Relaxed structures: Zn3InAlO6

One point defect at a time was put into Zn3InAlO6: O vacancy (site 4 of 6); O vacancy (site 6 of 6). The perfect cell has 33 atoms. Its lattice was held, and the atoms relaxed.

A neutral O vacancy (site 4 of 6) in Zn3InAlO6 (R3m), 33-atom cell, relaxed in PBEsol:
32
Lattice="0 -4.8743 2.8142 0 0 -5.6283 13.7622 0 1.8761" pbc="T T T"
O 1.032 0 -3.751
O 6.233 0 -3.779
Al 8.11 0 -3.756
O 9.983 0 -3.777
In 13.693 0 -3.751
Zn 2.992 0 -3.749
O 3.633 -1.625 -2.814
Zn 5.604 -1.625 -2.814
O 8.106 -1.625 -2.814
Zn 10.62 -1.625 -2.814
O 12.574 -1.624 -2.815
O 1.032 -1.627 -0.939
Zn 2.992 -1.628 -0.94
O 6.233 -1.602 -0.925
Al 8.111 -1.622 -0.936
O 9.984 -1.604 -0.926
In 13.689 -1.626 -0.939
O 12.574 -3.25 0
O 3.633 -3.25 0
Zn 5.604 -3.25 0
O 8.106 -3.249 0
Zn 10.62 -3.25 0
O 3.612 0 0
Zn 5.574 0 0
Zn 10.642 0 0
O 12.588 0 0.001
O 6.233 -3.272 1.889
Al 8.111 -3.253 1.878
O 9.984 -3.271 1.888
O 1.032 -3.247 1.876
Zn 2.992 -3.246 1.874
In 13.689 -3.248 1.875

A neutral O vacancy (site 4 of 6) in Zn3InAlO6 (R3m), 33-atom cell, relaxed in r2SCAN:
32
Lattice="0 -4.873 2.8134 0 0 -5.6269 13.7608 0 1.8756" pbc="T T T"
O 1.028 0 -3.751
O 6.238 0 -3.774
Al 8.111 0 -3.75
O 9.979 0 -3.772
In 13.688 0 -3.751
Zn 2.991 0 -3.749
O 3.633 -1.624 -2.813
Zn 5.606 -1.624 -2.814
O 8.107 -1.624 -2.813
Zn 10.617 -1.624 -2.813
O 12.574 -1.624 -2.814
O 1.028 -1.626 -0.938
Zn 2.991 -1.627 -0.939
O 6.238 -1.605 -0.926
Al 8.111 -1.625 -0.938
O 9.979 -1.606 -0.927
In 13.685 -1.625 -0.938
O 3.633 -3.249 0
Zn 5.606 -3.249 0
O 8.107 -3.249 0
Zn 10.617 -3.249 0
O 12.574 -3.249 0
O 3.617 0 0
Zn 5.583 0 0
Zn 10.631 0 0
O 12.583 0 0.001
O 6.238 -3.268 1.887
O 9.979 -3.267 1.886
O 1.028 -3.247 1.875
Zn 2.991 -3.246 1.874
Al 8.111 -3.248 1.875
In 13.685 -3.248 1.875
